Crystal record: HgPb2I3Cl (Cm)

HgPb2I3Cl was modelled from HgPb2Br4 (C2/m) by replacing Br by Cl, then replacing 75% of the Cl by I in an ordered pattern.

Method
Structure relaxed by r2SCAN in our DFT code. Relaxed separately: the hybrid HSE06 (our DFT code), PBEsol (our DFT code) and the machine-learned potential MACE-MPA-0.

Computing times, on virtual CPUs of a shared AMD EPYC server
Method | k-points | One run
r2SCAN (our DFT code) | 6×4×6 | 3.1 min on 1 CPU
PBEsol (our DFT code) | 6×4×6 | 96 s on 1 CPU
HISS (our DFT code) | 4×2×4 | 98 s on 2 CPUs
HSE06 (our DFT code) | 4×2×4 | 1.9 min on 2 CPUs
HSE06 (VASP) | 3×2×3 | not given
MACE-MPA-0 | n/a | under 1 s on 1 CPU
One run is the wall time to compute the 7-atom cell from scratch, at fixed geometry with those k-points, plus any analysis of its bands, orbitals and charges, which differs between methods. Semilocal runs correct the energies, forces and stresses of HISS (our DFT code) and HSE06 (our DFT code) for a coarse k-mesh, and a single run's time leaves them out.

Spin-orbit coupling is left out of the properties listed below, though the crystal holds Hg, I and Pb. The formation energy's elemental references include the I2 molecule. The HSE06 k-mesh is coarse, which can put its gap about 0.05 eV off.

Structure
The crystal is monoclinic (Cm). Its primitive cell in POSCAR format:
HgPb2I3Cl
1.0
0 4.5384 0
-3.1219 0 7.2617
9.9654 -2.2692 0.8081
I Cl Hg Pb
3 1 1 2
Direct
0.154 0.8284 0.3081
0.3569 0.6588 0.7137
0.6561 0.3404 0.3122
0.8264 0.1414 0.6527
0.9951 0.0331 0.9902
0.2542 0.2438 0.5084
0.7574 0.7542 0.5148

Properties
Property | r2SCAN | HSE06 | PBEsol | MACE-MPA-0
Band gap (eV) | 2.37 | 2.90 | 1.75 | n/a
Formation energy (eV/atom) | −0.830 | −0.760 | −0.716 | −0.797
Volume per atom (Å³) | 48.55 | 54.44 | 44.41 | 54.28
Bulk modulus (GPa) | n/a | n/a | 4 | 5
Harmonic-mean electron mass (m_e) | 0.426 | 0.444 | 0.349 | n/a
Harmonic-mean hole mass (m_e) | 1.21 | n/a | 0.92 | n/a

In r2SCAN the gap is indirect; the valence edge is mainly Hg s and I p; the conduction edge is mainly Pb p. Local-orbital vdW-DF2 in the program SIESTA has no result, as its relaxation didn't settle in 14 steps.

Stability
At 0 K, r2SCAN finds a vibration that is very soft or unstable, though the hybrid HISS in our DFT code finds no imaginary vibration at the zone centre.